Li2Ba2AsBi (Ama2)

Li2Ba2AsBi was modelled from Li2Ba2SbBi (P-6m2) by replacing Sb by As, then rearranging the As and Bi atoms into a pattern of space group Ama2.

How was it computed?
VASP relaxed the cell in HSE06, with PBE PAW potentials (Li_sv, As, Ba_sv_GW, Bi_d), a 520 eV cutoff, Gaussian smearing of 0.02 eV, 25% exact exchange screened at 0.2 1/Å, and energies, forces and stresses corrected to twice the k-points along each axis by r2SCAN's change. A copy was also relaxed with the machine-learned potential PET-OMAD-S.

Computing times, on virtual CPUs of a shared Intel Xeon server
Method | k-points | One run
HSE06 (VASP) | 2×2×2 | 20 min on 16 CPUs
r2SCAN (VASP) | 3×3×3 | 7.4 min on 12 CPUs
TPSS (VASP) | 3×3×3 | 17 min on 2 CPUs
PET-OMAD-S | n/a | under 1 s on 1 CPU
One run is the wall time to compute the 24-atom cell from scratch, at fixed geometry with those k-points, plus any analysis of its bands, orbitals and charges, which differs between methods. Semilocal runs correct the energies, forces and stresses of HSE06 (VASP) for a coarse k-mesh, and a single run's time leaves them out.

Spin-orbit coupling is left out of the properties listed below, though the crystal holds Bi. The HSE06 k-mesh is coarse, which can put its gap about 0.1 eV off.

Where are the atoms?
Orthorhombic, Ama2 (No. 40), with a = 9.074 Å, b = 16.621 Å, c = 9.603 Å
Li 4b (1/4, 0.0794, 0.930), 4b (1/4, 0.3289, 0.178), 4b (3/4, 0.1616, 0.156), 4b (1/4, 0.0880, 0.400)
As 4b (1/4, 0.1667, 0.164), 4b (1/4, 0.4172, 0.418)
Bi 4b (3/4, 0.0833, 0.417), 4b (1/4, 0.1667, 0.667)
Ba 4a (0, 0, 0.159), 8c (0.000, 0.2531, 0.419), 4a (0, 0, 0.675)

What does the calculation predict?
Band gap (eV): HSE06 gives 1.20
Formation energy (eV/atom): HSE06 gives −1.052, PET-OMAD-S gives −0.907
Volume per atom (Å³): HSE06 gives 30.17, PET-OMAD-S gives 29.35
Bulk modulus (GPa): PET-OMAD-S gives 31

In HSE06 the gap is direct in this ordered cell; the valence edge is mainly Bi p and As p; the conduction edge is mainly Ba d. PBEsol in the program VASP disagrees on the band gap, giving 0.56 eV. TPSS in the program VASP disagrees on the band gap, giving 0.65 eV. The hybrid DD-r2SCANH in the program VASP has no result, as it needs a permittivity, and no sound one was reached.

What is known of its stability?
At 0 K, PET-OMAD-S finds no imaginary vibration in a supercell of 48 atoms.